Computed properties of NbCo5 (P-62m)

This crystal was modelled from MnCo5 (P-62m) by replacing Mn by Nb.

Method
Our DFT code relaxed the cell in PBEsol, with our DFT code's soft PAW datasets, plane waves to 420 eV, Gaussian smearing of 0.1 eV. That geometry also served for all-electron LDA (VWN) (FLEUR). A copy was also relaxed with the machine-learned potential PET-OMat-S and r2SCAN (our DFT code).

Computing times, on virtual CPUs of a shared AMD EPYC server
Method | k-points | One run
PBEsol (our DFT code) | 11×11×10 | 86 s on 1 CPU
LDA (VWN) (FLEUR) | 11×11×10 | not given
r2SCAN (our DFT code) | 11×11×10 | 62 s on 1 CPU
HSE06 (our DFT code) | 9×9×8 | 1.9 min on 12 CPUs
PET-OMat-S | n/a | under 1 s on 1 CPU
PBEsol+DMFT (w2dynamics) | 16×16×16 | not given
One run is the wall time to compute the 6-atom cell from scratch, at fixed geometry with those k-points, plus any analysis of its bands, orbitals and charges, which differs between methods. DMFT's k-points and times are for primitive cells, which can have fewer atoms, and one run covers its bands and all the iterations of its loop.

The density of states is a broadened average over interpolated bands, and can be 20% or more from the value at the Fermi level itself. The spins were started parallel, and another order may lie lower.

Structure
The crystal is hexagonal (P-62m). Its primitive cell in extended XYZ format, in Å:
6
Lattice="4.4093 0 0 -2.2047 3.8186 0 0 0 4.0039" pbc="T T T"
Nb 0 0 0
Co 0 2.546 0
Co 2.205 1.273 0
Co 1.616 0 2.002
Co 1.397 2.419 2.002
Co -0.808 1.4 2.002

Stability
At 0 K, PBEsol finds no imaginary vibration at the zone centre, though the hybrid HSE06 in our DFT code finds it unstable, with imaginary vibration at the zone centre (down to 498i cm⁻¹).

Properties
Property | Method and value
Formation energy (eV/atom) | PBEsol gives −0.059, PET-OMat-S gives −0.021
Spin moment per atom (μB) | PBEsol gives 0.68, r2SCAN gives 1.03, LDA (VWN) gives 0.60
Volume per atom (Å³) | PBEsol gives 11.24, PET-OMat-S gives 11.74
Bulk modulus (GPa) | PBEsol gives 243, PET-OMat-S gives 177
Density of states at E_F (states/eV per atom) | PBEsol gives 1.06, r2SCAN gives 0.98, LDA (VWN) gives 1.23
Shear modulus (GPa) | PBEsol gives 105, PET-OMat-S gives 80
Debye temperature from elasticity (K) | PBEsol gives 494, PET-OMat-S gives 434
Highest phonon at Γ (cm⁻¹) | PBEsol gives 286, PET-OMat-S gives 253

It has no band gap in PBEsol, and the states at the Fermi level are mainly Co d. Dynamical mean-field theory (PBEsol+DMFT in w2dynamics; U = 7.3 eV and J = 0.88 eV on Co d; U = 3 eV and J = 0.48 eV on Nb d) describes the paramagnet at 600 K. Such results depend on U and J. The paramagnet is a Fermi liquid. It has a mass enhancement of 1.7 and no large unscreened d moment.